HfCoPtSi2 (Cmme)

HfCoPtSi2 was built from HfCoNiSi2 (Cmme; itself made from HfNi2Si2 by substitution) by replacing Ni by Pt.

How was it computed?
r2SCAN: meta-GGA DFT (VASP), gave the structure
PBEsol: plane-wave DFT (VASP), relaxed for itself
PET-OMat-S: machine-learned potential, relaxed for itself
LDA: plane-wave DFT (GPAW), at the r2SCAN geometry

Computing times, on virtual CPUs of a shared Intel Xeon server
Method | k-points | One run
r2SCAN (VASP) | 7×7×6 | not given
PBEsol (VASP) | 7×7×6 | not given
LDA (GPAW) | 7×7×6 | 3.8 min on 8 CPUs
SCAN (VASP) | 7×7×6 | not given
PET-OMat-S | n/a | under 1 s on 1 CPU
One run is the wall time to compute the 10-atom cell from scratch, at fixed geometry with those k-points, plus any analysis of its bands, orbitals and charges, which differs between methods.

r2SCAN tends to overstate a metal's moments. The density of states is a broadened average over interpolated bands, and can be 20% or more from the value at the Fermi level itself. The spins were started parallel, and another order may lie lower.

Where are the atoms?
The crystal is orthorhombic (Cmme). Its primitive cell in extended XYZ format, in Å:
10
Lattice="2.7121 -4.8739 0 2.7121 4.8739 0 0 0 5.4978" pbc="T T T"
Si 2.712 3.578 3.984
Si 2.712 1.296 3.984
Si 2.712 -1.296 1.514
Si 2.712 -3.578 1.514
Co 1.356 0 2.749
Co 4.068 0 2.749
Pt 4.068 0 0
Pt 1.356 0 0
Hf 2.712 -2.437 4.064
Hf 2.712 2.437 1.433

What does the calculation predict?
Property | r2SCAN | PBEsol | PET-OMat-S | LDA
Formation energy (eV/atom) | −0.763 | −0.829 | −0.761 | n/a
Spin moment per atom (μB) | 0.18 | 0.02 | n/a | 0.06
Volume per atom (Å³) | 14.53 | 14.23 | 14.63 | n/a
Bulk modulus (GPa) | n/a | n/a | 183 | n/a
Density of states at E_F (states/eV per atom) | 0.39 | 0.52 | n/a | 0.61

It has no band gap in r2SCAN, and the states at the Fermi level are mainly Co d and Hf d.

What is known of its stability?
At 0 K, PET-OMat-S finds no imaginary vibration in a supercell of 80 atoms.